Relaxed structures: HfS2

Hydrostatic pressure was applied to HfS2. The atoms and the lattice relaxed at each pressure.

HfS2 (P-3m1), at 1.5 GPa, relaxed in r2SCAN+D3(BJ) (VASP):
{"group": "P-3m1", "cell": {"a": 3.598, "c": 5.703}, "sites": [["Hf", "1a", 0, 0, 0], ["S", "2d", "1/3", "2/3", 0.2519]]}

HfS2 (P-3m1), at 1.5 GPa, relaxed in rev-vdW-DF2 (Quantum ESPRESSO):
{"group": "P-3m1", "cell": {"a": 3.598, "c": 5.689}, "sites": [["Hf", "1a", 0, 0, 0], ["S", "2d", "1/3", "2/3", 0.2564]]}

HfS2 (P-3m1), at 1.5 GPa, relaxed in LDA (GPAW):
{"group": "P-3m1", "cell": {"a": 3.534, "c": 5.545}, "sites": [["Hf", "1a", 0, 0, 0], ["S", "2d", "1/3", "2/3", 0.2619]]}

HfS2 (P-3m1), at 3 GPa, relaxed in r2SCAN+D3(BJ) (VASP):
{"group": "P-3m1", "cell": {"a": 3.578, "c": 5.599}, "sites": [["Hf", "1a", 0, 0, 0], ["S", "2d", "1/3", "2/3", 0.2571]]}

HfS2 (P-3m1), at 3 GPa, relaxed in rev-vdW-DF2 (Quantum ESPRESSO):
{"group": "P-3m1", "cell": {"a": 3.576, "c": 5.588}, "sites": [["Hf", "1a", 0, 0, 0], ["S", "2d", "1/3", "2/3", 0.2617]]}

HfS2 (P-3m1), at 3 GPa, relaxed in LDA (GPAW):
{"group": "P-3m1", "cell": {"a": 3.513, "c": 5.462}, "sites": [["Hf", "1a", 0, 0, 0], ["S", "2d", "1/3", "2/3", 0.2668]]}

HfS2 (P-3m1), at 4.5 GPa, relaxed in r2SCAN+D3(BJ) (VASP):
{"group": "P-3m1", "cell": {"a": 3.559, "c": 5.522}, "sites": [["Hf", "1a", 0, 0, 0], ["S", "2d", "1/3", "2/3", 0.2612]]}

HfS2 (P-3m1), at 4.5 GPa, relaxed in rev-vdW-DF2 (Quantum ESPRESSO):
{"group": "P-3m1", "cell": {"a": 3.555, "c": 5.514}, "sites": [["Hf", "1a", 0, 0, 0], ["S", "2d", "1/3", "2/3", 0.2658]]}

HfS2 (P-3m1), at 4.5 GPa, relaxed in LDA (GPAW):
{"group": "P-3m1", "cell": {"a": 3.493, "c": 5.4}, "sites": [["Hf", "1a", 0, 0, 0], ["S", "2d", "1/3", "2/3", 0.2707]]}

HfS2 (P-3m1), at 4.5 GPa, relaxed in r2SCAN+rVV10 (VASP):
{"group": "P-3m1", "cell": {"a": 3.564, "c": 5.53}, "sites": [["Hf", "1a", 0, 0, 0], ["S", "2d", "1/3", "2/3", 0.2611]]}

HfS2 (P-3m1), at 6 GPa, relaxed in r2SCAN+D3(BJ) (VASP):
{"group": "P-3m1", "cell": {"a": 3.542, "c": 5.461}, "sites": [["Hf", "1a", 0, 0, 0], ["S", "2d", "1/3", "2/3", 0.2645]]}

HfS2 (P-3m1), at 6 GPa, relaxed in rev-vdW-DF2 (Quantum ESPRESSO):
{"group": "P-3m1", "cell": {"a": 3.536, "c": 5.455}, "sites": [["Hf", "1a", 0, 0, 0], ["S", "2d", "1/3", "2/3", 0.2693]]}

HfS2 (P-3m1), at 6 GPa, relaxed in LDA (GPAW):
{"group": "P-3m1", "cell": {"a": 3.474, "c": 5.35}, "sites": [["Hf", "1a", 0, 0, 0], ["S", "2d", "1/3", "2/3", 0.2741]]}
